Relaxed structures: Mg6SSe5

In Mg6SSe5, one S atom in 4 was replaced by P or Sb. All runs used one cell of 48 atoms, in which the atoms and the lattice relaxed.

Mg6SSe5 (C2/m), relaxed in r2SCAN:
{"group": "C2/m", "cell": {"a": 6.649, "b": 11.517, "c": 6.647, "beta": 109.47}, "sites": [["Mg", "4i", 0.2426, 0.5, 0.2537], ["Mg", "8j", 0.2447, 0.3375, 0.7468], ["S", "2d", 0, 0.5, 0.5], ["Se", "2a", 0, 0, 0], ["Se", "4g", 0, 0.3331, 0], ["Se", "4h", 0, 0.1669, 0.5]]}

P substituting for S in Mg6SSe5 (C2/m), 1 in 4, relaxed in r2SCAN:
{"group": "C2/m", "cell": {"a": 16.748, "b": 11.488, "c": 12.754, "beta": 128.27}, "sites": [["Mg", "4i", 0.0668, 0.5, 0.191], ["Mg", "4i", 0.0679, 0, 0.6905], ["Mg", "4i", 0.1822, 0, 0.061], ["Mg", "4i", 0.1823, 0.5, 0.5586], ["Mg", "8j", 0.0599, 0.3375, 0.6831], ["Mg", "8j", 0.0615, 0.1594, 0.1848], ["Mg", "8j", 0.1888, 0.3375, 0.0658], ["Mg", "8j", 0.1899, 0.1625, 0.5669], ["P", "2a", 0, 0, 0], ["S", "2d", 0, 0.5, 0.5], ["S", "4i", 0.249, 0.5, 0.2485], ["Se", "4g", 0, 0.3336, 0], ["Se", "4h", 0, 0.166, 0.5], ["Se", "4i", 0.1253, 0.5, 0.8748], ["Se", "4i", 0.1264, 0, 0.3793], ["Se", "8j", 0.1246, 0.3325, 0.3743], ["Se", "8j", 0.1256, 0.1675, 0.8747], ["Se", "8j", 0.2479, 0.332, 0.7478]]}

P substituting for S in Mg6SSe5 (C2/m), 1 in 4, relaxed in PBEsol:
{"group": "C2/m", "cell": {"a": 16.672, "b": 11.463, "c": 12.682, "beta": 128.29}, "sites": [["Mg", "4i", 0.0668, 0.5, 0.1909], ["Mg", "4i", 0.0681, 0, 0.691], ["Mg", "4i", 0.1815, 0, 0.0605], ["Mg", "4i", 0.1823, 0.5, 0.5584], ["Mg", "8j", 0.0599, 0.3378, 0.6829], ["Mg", "8j", 0.0608, 0.1598, 0.183], ["Mg", "8j", 0.1888, 0.3378, 0.066], ["Mg", "8j", 0.1899, 0.1622, 0.567], ["P", "2a", 0, 0, 0], ["S", "2d", 0, 0.5, 0.5], ["S", "4i", 0.2492, 0.5, 0.2488], ["Se", "4g", 0, 0.3344, 0], ["Se", "4h", 0, 0.1659, 0.5], ["Se", "4i", 0.1256, 0.5, 0.875], ["Se", "4i", 0.1259, 0, 0.3782], ["Se", "8j", 0.1246, 0.3319, 0.3743], ["Se", "8j", 0.1257, 0.1682, 0.8746], ["Se", "8j", 0.2479, 0.3321, 0.7478]]}

P substituting for S in Mg6SSe5 (C2/m), 1 in 4, relaxed in HSE06:
{"group": "C2/m", "cell": {"a": 16.723, "b": 11.474, "c": 12.732, "beta": 128.25}, "sites": [["Mg", "4i", 0.067, 0.5, 0.191], ["Mg", "4i", 0.0681, 0, 0.6908], ["Mg", "4i", 0.1821, 0.5, 0.5585], ["Mg", "4i", 0.1824, 0, 0.0611], ["Mg", "8j", 0.0597, 0.3377, 0.6828], ["Mg", "8j", 0.0614, 0.1594, 0.1847], ["Mg", "8j", 0.1888, 0.3378, 0.0658], ["Mg", "8j", 0.19, 0.1623, 0.5671], ["P", "2a", 0, 0, 0], ["S", "2d", 0, 0.5, 0.5], ["S", "4i", 0.249, 0.5, 0.2484], ["Se", "4g", 0, 0.3336, 0], ["Se", "4h", 0, 0.166, 0.5], ["Se", "4i", 0.1252, 0.5, 0.8748], ["Se", "4i", 0.1265, 0, 0.3792], ["Se", "8j", 0.1246, 0.3324, 0.3744], ["Se", "8j", 0.1257, 0.1676, 0.8748], ["Se", "8j", 0.2478, 0.332, 0.748]]}

Sb substituting for S in Mg6SSe5 (C2/m), 1 in 4, spin-polarized, relaxed in r2SCAN:
{"group": "C2/m", "cell": {"a": 16.837, "b": 11.528, "c": 12.886, "beta": 128.44}, "sites": [["Mg", "4i", 0.0676, 0.5, 0.189], ["Mg", "4i", 0.0684, 0, 0.6911], ["Mg", "4i", 0.1842, 0.5, 0.5635], ["Mg", "4i", 0.1921, 0, 0.0608], ["Mg", "8j", 0.0606, 0.3371, 0.682], ["Mg", "8j", 0.0664, 0.1684, 0.2043], ["Mg", "8j", 0.1881, 0.335, 0.0655], ["Mg", "8j", 0.1898, 0.1613, 0.5705], ["S", "2d", 0, 0.5, 0.5], ["S", "4i", 0.247, 0.5, 0.2453], ["Sb", "2a", 0, 0, 0], ["Se", "4g", 0, 0.3287, 0], ["Se", "4h", 0, 0.1656, 0.5], ["Se", "4i", 0.1227, 0.5, 0.874], ["Se", "4i", 0.1278, 0, 0.385], ["Se", "8j", 0.1258, 0.3358, 0.3776], ["Se", "8j", 0.1263, 0.169, 0.8721], ["Se", "8j", 0.2479, 0.332, 0.7465]]}

Sb substituting for S in Mg6SSe5 (C2/m), 1 in 4, spin-polarized, relaxed in PBEsol (doubtful):
{"group": "C2/m", "cell": {"a": 16.786, "b": 11.464, "c": 12.82, "beta": 128.44}, "sites": [["Mg", "4i", 0.0682, 0, 0.6914], ["Mg", "4i", 0.0687, 0.5, 0.1901], ["Mg", "4i", 0.1846, 0.5, 0.5636], ["Mg", "4i", 0.1939, 0, 0.0616], ["Mg", "8j", 0.0601, 0.3373, 0.6814], ["Mg", "8j", 0.0653, 0.1682, 0.2011], ["Mg", "8j", 0.1882, 0.3356, 0.0656], ["Mg", "8j", 0.1898, 0.1613, 0.5702], ["S", "2d", 0, 0.5, 0.5], ["S", "4i", 0.2476, 0.5, 0.2454], ["Sb", "2a", 0, 0, 0], ["Se", "4g", 0, 0.331, 0], ["Se", "4h", 0, 0.1654, 0.5], ["Se", "4i", 0.1215, 0.5, 0.8732], ["Se", "4i", 0.1276, 0, 0.3844], ["Se", "8j", 0.1261, 0.3352, 0.378], ["Se", "8j", 0.1266, 0.1693, 0.8729], ["Se", "8j", 0.2482, 0.3322, 0.7477]]}
